Relaxed structures: TiTaMoIr

The outermost plane of Ir on both faces of a (110) film of TiTaMoIr was replaced by Co, Ni or Rh. The film has 16 atoms in its cell. They relaxed, at the in-plane lattice that an earlier step gave it.

A (110) film of TiTaMoIr, about 9 Å thick, relaxed in PBEsol:
16
Lattice="6.2677 0 0 0 4.432 0 0 0 19.6479" pbc="T T F"
Ti 3.123 2.216 6.521
Ir 1.555 0 6.639
Mo 4.706 0 6.552
Ta 0.025 2.216 6.558
Ta 3.146 0 8.689
Ti 6.254 0 8.69
Mo 1.562 2.216 8.724
Ir 4.699 2.216 8.72
Ir 1.565 0 10.928
Mo 4.696 0 10.924
Ta 0.013 2.216 10.959
Ti 3.12 2.216 10.958
Ir 4.689 2.216 13.009
Ta 3.158 0 13.09
Ti 6.257 0 13.127
Mo 1.573 2.216 13.096

A (110) film of TiTaMoIr, about 9 Å thick, relaxed in r2SCAN:
16
Lattice="6.2677 0 0 0 4.432 0 0 0 19.6479" pbc="T T F"
Mo 4.702 0 6.51
Ta 0.026 2.216 6.517
Ti 3.119 2.216 6.474
Ir 1.558 0 6.614
Ta 3.145 0 8.676
Ti 6.26 0 8.679
Mo 1.559 2.216 8.717
Ir 4.701 2.216 8.7
Ir 1.567 0 10.948
Mo 4.693 0 10.931
Ta 0.012 2.216 10.972
Ti 3.126 2.216 10.969
Ir 4.692 2.216 13.034
Ta 3.16 0 13.131
Mo 1.568 2.216 13.138
Ti 6.253 0 13.174

A (110) film of TiTaMoIr, about 9 Å thick, with Co for the outermost Ir, relaxed in PBEsol:
16
Lattice="6.2677 0 0 0 4.432 0 0 0 19.6054" pbc="T T F"
Mo 4.722 0 6.544
Ti 3.118 2.216 6.546
Ta 0.046 2.216 6.583
Co 1.525 0 6.756
Ta 3.132 0 8.645
Ti 6.267 0 8.66
Mo 1.561 2.216 8.716
Ir 4.701 2.216 8.704
Ir 1.567 0 10.902
Mo 4.695 0 10.89
Ti 3.133 2.216 10.946
Ta 6.266 2.216 10.961
Co 4.659 2.216 12.85
Ta 3.18 0 13.023
Ti 6.252 0 13.06
Mo 1.588 2.216 13.061

A (110) film of TiTaMoIr, about 9 Å thick, with Co for the outermost Ir, relaxed in r2SCAN:
16
Lattice="6.2677 0 0 0 4.432 0 0 0 19.6054" pbc="T T F"
Mo 4.717 0 6.503
Ta 0.051 2.216 6.542
Ti 3.11 2.216 6.5
Co 1.533 0 6.727
Ti 0.003 0 8.649
Ta 3.131 0 8.633
Mo 1.558 2.216 8.706
Ir 4.701 2.216 8.685
Ir 1.567 0 10.921
Mo 4.692 0 10.9
Ti 3.137 2.216 10.957
Ta 6.264 2.216 10.972
Co 4.667 2.216 12.878
Ta 3.185 0 13.063
Ti 6.244 0 13.105
Mo 1.583 2.216 13.102

A (110) film of TiTaMoIr, about 9 Å thick, with Ni for the outermost Ir, relaxed in PBEsol:
16
Lattice="6.2677 0 0 0 4.432 0 0 0 19.6054" pbc="T T F"
Mo 4.723 0 6.547
Ti 3.158 2.216 6.538
Ta 0.009 2.216 6.573
Ni 1.528 0 6.72
Ta 3.143 0 8.66
Ti 6.249 0 8.674
Mo 1.56 2.216 8.698
Ir 4.701 2.216 8.703
Ir 1.567 0 10.903
Mo 4.694 0 10.908
Ta 0.009 2.216 10.946
Ti 3.115 2.216 10.931
Ni 4.662 2.216 12.885
Ta 3.143 0 13.033
Ti 0.025 0 13.067
Mo 1.589 2.216 13.058

A (110) film of TiTaMoIr, about 9 Å thick, with Ni for the outermost Ir, relaxed in r2SCAN:
16
Lattice="6.2677 0 0 0 4.432 0 0 0 19.6054" pbc="T T F"
Mo 4.718 0 6.504
Ta 0.015 2.216 6.533
Ti 3.149 2.216 6.498
Ni 1.532 0 6.69
Ta 3.142 0 8.648
Ti 6.254 0 8.661
Mo 1.557 2.216 8.688
Ir 4.703 2.216 8.684
Ir 1.569 0 10.922
Mo 4.691 0 10.918
Ti 3.12 2.216 10.944
Ta 0.008 2.216 10.957
Ni 4.666 2.216 12.915
Ti 0.015 0 13.108
Ta 3.148 0 13.072
Mo 1.584 2.216 13.102

A (110) film of TiTaMoIr, about 9 Å thick, with Rh for the outermost Ir, relaxed in PBEsol:
16
Lattice="6.2677 0 0 0 4.432 0 0 0 19.6054" pbc="T T F"
Mo 4.713 0 6.544
Ti 3.149 2.216 6.524
Rh 1.557 0 6.604
Ta 0.005 2.216 6.56
Ta 3.144 0 8.667
Ti 6.248 0 8.668
Mo 1.56 2.216 8.695
Ir 4.695 2.216 8.708
Ir 1.562 0 10.897
Mo 4.693 0 10.91
Ta 0.01 2.216 10.938
Ti 3.114 2.216 10.938
Ta 3.139 0 13.045
Rh 4.691 2.216 13.001
Ti 0.015 0 13.081
Mo 1.579 2.216 13.061

A (110) film of TiTaMoIr, about 9 Å thick, with Rh for the outermost Ir, relaxed in r2SCAN:
16
Lattice="6.2677 0 0 0 4.432 0 0 0 19.6054" pbc="T T F"
Mo 4.709 0 6.504
Ta 0.006 2.216 6.521
Ti 3.145 2.216 6.48
Rh 1.561 0 6.575
Ta 3.143 0 8.656
Ti 6.254 0 8.657
Mo 1.557 2.216 8.686
Ir 4.697 2.216 8.689
Ir 1.563 0 10.916
Mo 4.691 0 10.919
Ta 0.009 2.216 10.95
Ti 3.12 2.216 10.948
Rh 4.695 2.216 13.031
Ti 0.011 0 13.125
Ta 3.14 0 13.084
Mo 1.575 2.216 13.101
